RbC2N2Br (C2/m)

RbC2N2Br was modelled from KC2N2I (C2/m) by replacing I by Br, then replacing K by Rb.

PBEsol: plane-wave DFT (our DFT code), gave the structure
PET-MAD-S 1.6: machine-learned potential, relaxed for itself
TASK: meta-GGA DFT (VASP), at the PBEsol geometry
M08-HX: hybrid DFT (VASP), at the PBEsol geometry

Computing times, on virtual CPUs of a shared AMD EPYC server
Method | k-points | One run
PBEsol (our DFT code) | 7×7×3 | 17 s on 1 CPU
TASK (VASP) | 7×7×3 | not given
M08-HX (VASP) | 4×4×2 | not given
PET-MAD-S 1.6 | n/a | under 1 s on 1 CPU
One run is the wall time to compute the 6-atom cell from scratch, at fixed geometry with those k-points, plus any analysis of its bands, orbitals and charges, which differs between methods.

The formation energy's elemental references include the Br2 molecule and diamond-cubic C. TASK is a meta-GGA for band gaps, whose exchange depends strongly on the kinetic energy density, with LDA correlation. M08-HX is a global hybrid meta-GGA of the Minnesota family, with many parameters that were fitted to molecules. M08-HX typically makes a semiconductor's gap 2.1 eV too wide.

Property | Method and value
Band gap (eV) | PBEsol gives 5.35, TASK gives 6.53, M08-HX gives 8.76
Formation energy (eV/atom) | PBEsol gives 0.101, PET-MAD-S 1.6 gives −0.015
Volume per atom (Å³) | PBEsol gives 28.47, PET-MAD-S 1.6 gives 28.11
Harmonic-mean electron mass (m_e) | PBEsol gives 0.904, TASK gives 1.926
Harmonic-mean hole mass (m_e) | PBEsol gives 2.88
Mean electronic permittivity | PBEsol gives 2.27
Highest TO phonon at Γ (cm⁻¹) | PBEsol gives 2138, PET-MAD-S 1.6 gives 2181

In PBEsol the gap is indirect; the valence edge is mainly Br p. r2SCAN in the program VASP has no result, as it relaxes the crystal to another structure. The hybrid HSE06 in our DFT code has no result, as its relaxation didn't settle in 14 steps.

At 0 K, PBEsol finds it unstable, with imaginary vibration at the zone centre (down to 94i cm⁻¹). In PBEsol it is unstable against its elements.

The crystal is monoclinic (C2/m). Its primitive cell in extended XYZ format, in Å:
6
Lattice="3.9229 2.3166 0.4556 3.9229 -2.3166 0.4556 -0.824 0 -9.4937" pbc="T T T"
C 3.036 0 -2.249
C 3.986 0 -6.334
N 2.786 0 -1.105
N 4.236 0 -7.478
Rb 0 0 0
Br 3.511 0 -4.291

Rb has 6 N at 3.00 to 3.02 Å.